Relaxed structures: Fe

One point defect at a time was put into pure Fe: Fe vacancy; N interstitial. The perfect cell has 32 atoms. Its lattice was held, and the atoms relaxed.

A neutral N interstitial in Fe (Im-3m), 32-atom cell, spin-polarized, relaxed in PBE (VASP):
{"group": "I4/mmm", "cell": {"a": 8.004, "c": 11.319}, "sites": [["Fe", "4e", 0, 0, 0.1209], ["Fe", "4e", 0, 0, 0.3456], ["Fe", "8g", 0, 0.5, 0.1232], ["Fe", "8i", 0, 0.2513, 0], ["Fe", "8j", 0, 0.2457, 0.5], ["Fe", "16m", 0.2498, 0.2498, 0.1257], ["Fe", "16n", 0, 0.2547, 0.2464], ["N", "2b", 0, 0, 0.5]]}
